Relaxed structures: CdZn7O8

In CdZn7O8, one Cd atom in 4 was replaced by Ga or La. All runs used one cell of 64 atoms, in which the atoms and the lattice relaxed.

CdZn7O8 (P3m1), relaxed in r2SCAN+SOC:
{"group": "P3m1", "cell": {"a": 3.264, "c": 21.318}, "sites": [["Cd", "1b", "1/3", "2/3", 0.4968], ["O", "1b", "1/3", "2/3", 0.1502], ["O", "1b", "1/3", "2/3", 0.393], ["O", "1b", "1/3", "2/3", 0.6643], ["O", "1b", "1/3", "2/3", 0.9072], ["O", "1c", "2/3", "1/3", 0.0287], ["O", "1c", "2/3", "1/3", 0.2716], ["O", "1c", "2/3", "1/3", 0.544], ["O", "1c", "2/3", "1/3", 0.7858], ["Zn", "1b", "1/3", "2/3", 0.2426], ["Zn", "1b", "1/3", "2/3", 0.7567], ["Zn", "1b", "1/3", "2/3", 0.9997], ["Zn", "1c", "2/3", "1/3", 0.1211], ["Zn", "1c", "2/3", "1/3", 0.364], ["Zn", "1c", "2/3", "1/3", 0.6354], ["Zn", "1c", "2/3", "1/3", 0.8782]]}

CdZn7O8 (P3m1), relaxed in HSE06:
{"group": "P3m1", "cell": {"a": 3.282, "c": 21.328}, "sites": [["Cd", "1b", "1/3", "2/3", 0.4975], ["O", "1b", "1/3", "2/3", 0.1503], ["O", "1b", "1/3", "2/3", 0.3937], ["O", "1b", "1/3", "2/3", 0.6637], ["O", "1b", "1/3", "2/3", 0.907], ["O", "1c", "2/3", "1/3", 0.0286], ["O", "1c", "2/3", "1/3", 0.2719], ["O", "1c", "2/3", "1/3", 0.5428], ["O", "1c", "2/3", "1/3", 0.7854], ["Zn", "1b", "1/3", "2/3", 0.2431], ["Zn", "1b", "1/3", "2/3", 0.7565], ["Zn", "1b", "1/3", "2/3", 0.9998], ["Zn", "1c", "2/3", "1/3", 0.1214], ["Zn", "1c", "2/3", "1/3", 0.3647], ["Zn", "1c", "2/3", "1/3", 0.635], ["Zn", "1c", "2/3", "1/3", 0.8781]]}

Ga substituting for Cd in CdZn7O8 (P3m1), 1 in 4, relaxed in r2SCAN:
{"group": "P3m1", "cell": {"a": 6.533, "c": 21.124}, "sites": [["Cd", "3d", 0.5002, 0.0004, 0.496], ["Ga", "1a", 0, 0, 0.5036], ["O", "1a", 0, 0, 0.15], ["O", "1a", 0, 0, 0.4124], ["O", "1a", 0, 0, 0.663], ["O", "1a", 0, 0, 0.9057], ["O", "1b", "1/3", "2/3", 0.0291], ["O", "1b", "1/3", "2/3", 0.2709], ["O", "1b", "1/3", "2/3", 0.543], ["O", "1b", "1/3", "2/3", 0.7826], ["O", "3d", 0.0008, 0.5004, 0.9059], ["O", "3d", 0.0013, 0.5006, 0.3928], ["O", "3d", 0.2994, 0.1497, 0.5385], ["O", "3d", 0.3295, 0.1647, 0.2748], ["O", "3d", 0.3335, 0.1668, 0.028], ["O", "3d", 0.3342, 0.1671, 0.7838], ["O", "3d", 0.5007, 0.0014, 0.1513], ["O", "3d", 0.5016, 0.0033, 0.6607], ["Zn", "1a", 0, 0, 0.2429], ["Zn", "1a", 0, 0, 0.7571], ["Zn", "1a", 0, 0, 0.9997], ["Zn", "1b", "1/3", "2/3", 0.123], ["Zn", "1b", "1/3", "2/3", 0.3636], ["Zn", "1b", "1/3", "2/3", 0.6347], ["Zn", "1b", "1/3", "2/3", 0.877], ["Zn", "3d", 0.001, 0.5005, 0.9998], ["Zn", "3d", 0.329, 0.1645, 0.3678], ["Zn", "3d", 0.33, 0.165, 0.6339], ["Zn", "3d", 0.3338, 0.1669, 0.8779], ["Zn", "3d", 0.3342, 0.1671, 0.1216], ["Zn", "3d", 0.5006, 0.0011, 0.7553], ["Zn", "3d", 0.5012, 0.0023, 0.2448]]}

Ga substituting for Cd in CdZn7O8 (P3m1), 1 in 4, relaxed in PBEsol:
{"group": "P3m1", "cell": {"a": 6.52, "c": 21.133}, "sites": [["Cd", "3d", 0.5, 0.0001, 0.4957], ["Ga", "1a", 0, 0, 0.5032], ["O", "1a", 0, 0, 0.1503], ["O", "1a", 0, 0, 0.4119], ["O", "1a", 0, 0, 0.6629], ["O", "1a", 0, 0, 0.9059], ["O", "1b", "1/3", "2/3", 0.0292], ["O", "1b", "1/3", "2/3", 0.2712], ["O", "1b", "1/3", "2/3", 0.5429], ["O", "1b", "1/3", "2/3", 0.7827], ["O", "3d", 0.0008, 0.5004, 0.906], ["O", "3d", 0.0012, 0.5006, 0.3931], ["O", "3d", 0.3009, 0.1505, 0.5385], ["O", "3d", 0.3297, 0.1648, 0.275], ["O", "3d", 0.3335, 0.1668, 0.0282], ["O", "3d", 0.3341, 0.1671, 0.7838], ["O", "3d", 0.5006, 0.0013, 0.1515], ["O", "3d", 0.5016, 0.0032, 0.6607], ["Zn", "1a", 0, 0, 0.243], ["Zn", "1a", 0, 0, 0.7568], ["Zn", "1a", 0, 0, 0.9996], ["Zn", "1b", "1/3", "2/3", 0.123], ["Zn", "1b", "1/3", "2/3", 0.3638], ["Zn", "1b", "1/3", "2/3", 0.6345], ["Zn", "1b", "1/3", "2/3", 0.8769], ["Zn", "3d", 0.0009, 0.5005, 0.9997], ["Zn", "3d", 0.3288, 0.1644, 0.3679], ["Zn", "3d", 0.3302, 0.1651, 0.6337], ["Zn", "3d", 0.3338, 0.1669, 0.8778], ["Zn", "3d", 0.3342, 0.1671, 0.1216], ["Zn", "3d", 0.5006, 0.0011, 0.7551], ["Zn", "3d", 0.5012, 0.0023, 0.2449]]}

Ga substituting for Cd in CdZn7O8 (P3m1), 1 in 4, relaxed in r2SCAN+SOC:
{"group": "P3m1", "cell": {"a": 6.533, "c": 21.123}, "sites": [["Cd", "3d", 0.5002, 0.0004, 0.496], ["Ga", "1a", 0, 0, 0.5035], ["O", "1a", 0, 0, 0.15], ["O", "1a", 0, 0, 0.4124], ["O", "1a", 0, 0, 0.663], ["O", "1a", 0, 0, 0.9057], ["O", "1b", "1/3", "2/3", 0.0291], ["O", "1b", "1/3", "2/3", 0.2709], ["O", "1b", "1/3", "2/3", 0.543], ["O", "1b", "1/3", "2/3", 0.7826], ["O", "3d", 0.0008, 0.5004, 0.9059], ["O", "3d", 0.0013, 0.5006, 0.3928], ["O", "3d", 0.2994, 0.1497, 0.5385], ["O", "3d", 0.3295, 0.1647, 0.2748], ["O", "3d", 0.3335, 0.1668, 0.028], ["O", "3d", 0.3342, 0.1671, 0.7838], ["O", "3d", 0.5007, 0.0014, 0.1513], ["O", "3d", 0.5016, 0.0033, 0.6607], ["Zn", "1a", 0, 0, 0.2429], ["Zn", "1a", 0, 0, 0.757], ["Zn", "1a", 0, 0, 0.9997], ["Zn", "1b", "1/3", "2/3", 0.123], ["Zn", "1b", "1/3", "2/3", 0.3636], ["Zn", "1b", "1/3", "2/3", 0.6347], ["Zn", "1b", "1/3", "2/3", 0.877], ["Zn", "3d", 0.001, 0.5005, 0.9998], ["Zn", "3d", 0.329, 0.1645, 0.3678], ["Zn", "3d", 0.33, 0.165, 0.6339], ["Zn", "3d", 0.3338, 0.1669, 0.8779], ["Zn", "3d", 0.3342, 0.1671, 0.1216], ["Zn", "3d", 0.5006, 0.0011, 0.7553], ["Zn", "3d", 0.5012, 0.0023, 0.2448]]}

Ga substituting for Cd in CdZn7O8 (P3m1), 1 in 4, relaxed in HSE06:
{"group": "P3m1", "cell": {"a": 6.564, "c": 21.156}, "sites": [["Cd", "3d", 0.5002, 0.0004, 0.4967], ["Ga", "1a", 0, 0, 0.5031], ["O", "1a", 0, 0, 0.1502], ["O", "1a", 0, 0, 0.4124], ["O", "1a", 0, 0, 0.6627], ["O", "1a", 0, 0, 0.9055], ["O", "1b", "1/3", "2/3", 0.0287], ["O", "1b", "1/3", "2/3", 0.2714], ["O", "1b", "1/3", "2/3", 0.5421], ["O", "1b", "1/3", "2/3", 0.7825], ["O", "3d", 0.0007, 0.5003, 0.9056], ["O", "3d", 0.0013, 0.5007, 0.3938], ["O", "3d", 0.299, 0.1495, 0.5377], ["O", "3d", 0.3298, 0.1649, 0.275], ["O", "3d", 0.3335, 0.1667, 0.0279], ["O", "3d", 0.3341, 0.1671, 0.7835], ["O", "3d", 0.5006, 0.0012, 0.1512], ["O", "3d", 0.5016, 0.0032, 0.6604], ["Zn", "1a", 0, 0, 0.2434], ["Zn", "1a", 0, 0, 0.7569], ["Zn", "1a", 0, 0, 0.9998], ["Zn", "1b", "1/3", "2/3", 0.123], ["Zn", "1b", "1/3", "2/3", 0.3642], ["Zn", "1b", "1/3", "2/3", 0.6341], ["Zn", "1b", "1/3", "2/3", 0.8771], ["Zn", "3d", 0.0008, 0.5004, 0.9999], ["Zn", "3d", 0.3298, 0.1649, 0.6336], ["Zn", "3d", 0.3307, 0.1654, 0.3681], ["Zn", "3d", 0.3338, 0.1669, 0.878], ["Zn", "3d", 0.334, 0.167, 0.1219], ["Zn", "3d", 0.5005, 0.001, 0.7552], ["Zn", "3d", 0.5009, 0.0019, 0.245]]}

La substituting for Cd in CdZn7O8 (P3m1), 1 in 4, relaxed in r2SCAN:
{"group": "P3m1", "cell": {"a": 6.561, "c": 21.374}, "sites": [["Cd", "3d", 0.0003, 0.5001, 0.4964], ["La", "1a", 0, 0, 0.4981], ["O", "1a", 0, 0, 0.1485], ["O", "1a", 0, 0, 0.3868], ["O", "1a", 0, 0, 0.6643], ["O", "1a", 0, 0, 0.907], ["O", "1b", "1/3", "2/3", 0.0271], ["O", "1b", "1/3", "2/3", 0.2706], ["O", "1b", "1/3", "2/3", 0.545], ["O", "1b", "1/3", "2/3", 0.7874], ["O", "3d", 0.0006, 0.5003, 0.1481], ["O", "3d", 0.0021, 0.5011, 0.6669], ["O", "3d", 0.3324, 0.1662, 0.7862], ["O", "3d", 0.3333, 0.1666, 0.0276], ["O", "3d", 0.3346, 0.1673, 0.2687], ["O", "3d", 0.3428, 0.1714, 0.5475], ["O", "3d", 0.5004, 0.0007, 0.9069], ["O", "3d", 0.5006, 0.0011, 0.3927], ["Zn", "1a", 0, 0, 0.241], ["Zn", "1a", 0, 0, 0.7582], ["Zn", "1a", 0, 0, 0.9997], ["Zn", "1b", "1/3", "2/3", 0.1195], ["Zn", "1b", "1/3", "2/3", 0.3631], ["Zn", "1b", "1/3", "2/3", 0.6373], ["Zn", "1b", "1/3", "2/3", 0.8802], ["Zn", "3d", 0.0014, 0.5007, 0.7599], ["Zn", "3d", 0.0017, 0.5008, 0.2403], ["Zn", "3d", 0.3329, 0.1664, 0.8793], ["Zn", "3d", 0.3331, 0.1665, 0.1202], ["Zn", "3d", 0.3375, 0.1687, 0.3603], ["Zn", "3d", 0.3384, 0.1692, 0.6405], ["Zn", "3d", 0.5003, 0.0006, 0.9997]]}

La substituting for Cd in CdZn7O8 (P3m1), 1 in 4, relaxed in PBEsol:
{"group": "P3m1", "cell": {"a": 6.545, "c": 21.372}, "sites": [["Cd", "3d", 0.0001, 0.5, 0.4962], ["La", "1a", 0, 0, 0.4972], ["O", "1a", 0, 0, 0.1489], ["O", "1a", 0, 0, 0.3871], ["O", "1a", 0, 0, 0.6642], ["O", "1a", 0, 0, 0.907], ["O", "1b", "1/3", "2/3", 0.0273], ["O", "1b", "1/3", "2/3", 0.2711], ["O", "1b", "1/3", "2/3", 0.5448], ["O", "1b", "1/3", "2/3", 0.7872], ["O", "3d", 0.0006, 0.5003, 0.1485], ["O", "3d", 0.0021, 0.501, 0.6665], ["O", "3d", 0.3325, 0.1662, 0.7861], ["O", "3d", 0.3333, 0.1666, 0.0278], ["O", "3d", 0.3347, 0.1673, 0.2692], ["O", "3d", 0.3415, 0.1708, 0.5471], ["O", "3d", 0.5003, 0.0007, 0.9069], ["O", "3d", 0.5005, 0.001, 0.3933], ["Zn", "1a", 0, 0, 0.2412], ["Zn", "1a", 0, 0, 0.7579], ["Zn", "1a", 0, 0, 0.9997], ["Zn", "1b", "1/3", "2/3", 0.1197], ["Zn", "1b", "1/3", "2/3", 0.3635], ["Zn", "1b", "1/3", "2/3", 0.6369], ["Zn", "1b", "1/3", "2/3", 0.8799], ["Zn", "3d", 0.0012, 0.5006, 0.7595], ["Zn", "3d", 0.0017, 0.5009, 0.2406], ["Zn", "3d", 0.3329, 0.1664, 0.8791], ["Zn", "3d", 0.3331, 0.1665, 0.1203], ["Zn", "3d", 0.3376, 0.1688, 0.3607], ["Zn", "3d", 0.3382, 0.1691, 0.6399], ["Zn", "3d", 0.5003, 0.0005, 0.9996]]}

La substituting for Cd in CdZn7O8 (P3m1), 1 in 4, relaxed in r2SCAN+SOC:
{"group": "P3m1", "cell": {"a": 6.559, "c": 21.375}, "sites": [["Cd", "3d", 0.0002, 0.5001, 0.4963], ["La", "1a", 0, 0, 0.498], ["O", "1a", 0, 0, 0.1485], ["O", "1a", 0, 0, 0.3868], ["O", "1a", 0, 0, 0.6644], ["O", "1a", 0, 0, 0.907], ["O", "1b", "1/3", "2/3", 0.0271], ["O", "1b", "1/3", "2/3", 0.2705], ["O", "1b", "1/3", "2/3", 0.545], ["O", "1b", "1/3", "2/3", 0.7874], ["O", "3d", 0.0006, 0.5003, 0.1481], ["O", "3d", 0.0021, 0.5011, 0.6669], ["O", "3d", 0.3324, 0.1662, 0.7863], ["O", "3d", 0.3333, 0.1666, 0.0276], ["O", "3d", 0.3346, 0.1673, 0.2687], ["O", "3d", 0.3426, 0.1713, 0.5475], ["O", "3d", 0.5003, 0.0007, 0.9069], ["O", "3d", 0.5005, 0.0011, 0.3927], ["Zn", "1a", 0, 0, 0.241], ["Zn", "1a", 0, 0, 0.7582], ["Zn", "1a", 0, 0, 0.9998], ["Zn", "1b", "1/3", "2/3", 0.1196], ["Zn", "1b", "1/3", "2/3", 0.3631], ["Zn", "1b", "1/3", "2/3", 0.6372], ["Zn", "1b", "1/3", "2/3", 0.8802], ["Zn", "3d", 0.0014, 0.5007, 0.7598], ["Zn", "3d", 0.0017, 0.5008, 0.2404], ["Zn", "3d", 0.3329, 0.1664, 0.8793], ["Zn", "3d", 0.3331, 0.1665, 0.1202], ["Zn", "3d", 0.3376, 0.1688, 0.3603], ["Zn", "3d", 0.3384, 0.1692, 0.6404], ["Zn", "3d", 0.5003, 0.0006, 0.9997]]}
